Relaxed structures: Sc2Te3

One point defect at a time was put into Sc2Te3: Sc vacancy; F interstitial. The perfect cell has 45 atoms. Its lattice was held, and the atoms relaxed.

Sc2Te3 (Immm), relaxed in PBEsol:
{"group": "Immm", "cell": {"a": 4.029, "b": 5.77, "c": 12.408}, "sites": [["Sc", "4i", 0, 0, 0.1657], ["Te", "2b", 0, 0.5, 0.5], ["Te", "4j", 0, 0.5, 0.1677]]}

A neutral Sc vacancy in Sc2Te3 (Immm), 45-atom cell, relaxed in PBEsol:
{"group": "Imm2", "cell": {"a": 12.086, "b": 17.309, "c": 12.408}, "sites": [["Sc", "2a", 0, 0, 0.8229], ["Sc", "4c", 0.1692, 0.5, 0.3269], ["Sc", "4c", 0.1731, 0.5, 0.0056], ["Sc", "4d", 0, 0.3322, 0.4989], ["Sc", "4d", 0, 0.3341, 0.8334], ["Sc", "8e", 0.1645, 0.1661, 0.3346], ["Sc", "8e", 0.1659, 0.1662, 0.0003], ["Te", "2b", 0, 0.5, 0.165], ["Te", "2b", 0, 0.5, 0.4914], ["Te", "2b", 0, 0.5, 0.8407], ["Te", "4c", 0.1545, 0, 0.3466], ["Te", "4c", 0.1644, 0, 0.9941], ["Te", "4c", 0.1648, 0, 0.6644], ["Te", "4d", 0, 0.1665, 0.1662], ["Te", "4d", 0, 0.1679, 0.8333], ["Te", "4d", 0, 0.168, 0.4987], ["Te", "8e", 0.1672, 0.3327, 0.9994], ["Te", "8e", 0.1677, 0.3425, 0.6676], ["Te", "8e", 0.1685, 0.3331, 0.3338]]}

A neutral Sc vacancy in Sc2Te3 (Immm), 45-atom cell, relaxed in r2SCAN:
{"group": "Imm2", "cell": {"a": 12.327, "b": 17.551, "c": 12.766}, "sites": [["Sc", "2a", 0, 0, 0.8194], ["Sc", "4c", 0.1682, 0.5, 0.3256], ["Sc", "4c", 0.173, 0.5, 0.0086], ["Sc", "4d", 0, 0.3322, 0.5013], ["Sc", "4d", 0, 0.3341, 0.8304], ["Sc", "8e", 0.164, 0.1659, 0.332], ["Sc", "8e", 0.166, 0.1661, 0.0036], ["Te", "2b", 0, 0.5, 0.1655], ["Te", "2b", 0, 0.5, 0.4869], ["Te", "2b", 0, 0.5, 0.8469], ["Te", "4c", 0.1611, 0, 0.3478], ["Te", "4c", 0.1643, 0, 0.9873], ["Te", "4c", 0.1677, 0, 0.6668], ["Te", "4d", 0, 0.1667, 0.1662], ["Te", "4d", 0, 0.1677, 0.8412], ["Te", "4d", 0, 0.1685, 0.4919], ["Te", "8e", 0.1672, 0.3328, 0.9918], ["Te", "8e", 0.1677, 0.3401, 0.6677], ["Te", "8e", 0.1685, 0.3331, 0.3414]]}

A neutral F interstitial in Sc2Te3 (Immm), 45-atom cell, relaxed in PBEsol:
46
Lattice="-12.0855 0 0 6.0428 8.6546 6.204 6.0428 8.6546 -6.204" pbc="T T T"
Sc -5.992 8.67 -4.173
Sc 1.999 8.683 -4.2
Te -6.026 5.792 -4.067
Te -1.983 5.772 -4.062
Sc -1.995 8.624 -4.099
Te -1.982 11.51 -4.122
Te 2.08 5.809 -4.034
Te 2.164 11.541 -3.984
Te 6.012 11.537 -3.986
Te 4.026 8.545 -2.244
Te 0.043 8.67 -2.062
Sc 0.043 11.551 -2.066
Sc -8.004 5.718 -2.012
Sc -3.995 5.772 -2.037
Sc 0.035 5.776 -2.026
Te -4.027 8.676 -2.046
Sc -3.979 11.564 -2.034
Sc 4.128 11.415 -1.73
Te -10.016 0.002 0
Te -1.985 0.045 0
Te -1.983 5.74 0
Te 2.042 5.743 0
Te -5.989 5.752 0
F 4.324 10.356 0
Te -1.96 11.531 0
Te 1.898 12.17 0
Te 6.299 12.471 0
Te 6.017 17.282 0
Sc 4.128 11.415 1.73
Sc -8.004 5.718 2.012
Sc -3.995 5.772 2.037
Sc 0.035 5.776 2.026
Te -4.027 8.676 2.046
Sc -3.979 11.564 2.034
Te 0.043 8.67 2.062
Sc 0.043 11.551 2.066
Te 4.026 8.545 2.244
Te 2.08 5.809 4.034
Te 2.164 11.541 3.984
Te 6.012 11.537 3.986
Te -6.026 5.792 4.067
Te -1.983 5.772 4.062
Sc -1.995 8.624 4.099
Te -1.982 11.51 4.122
Sc -5.992 8.67 4.173
Sc 1.999 8.683 4.2
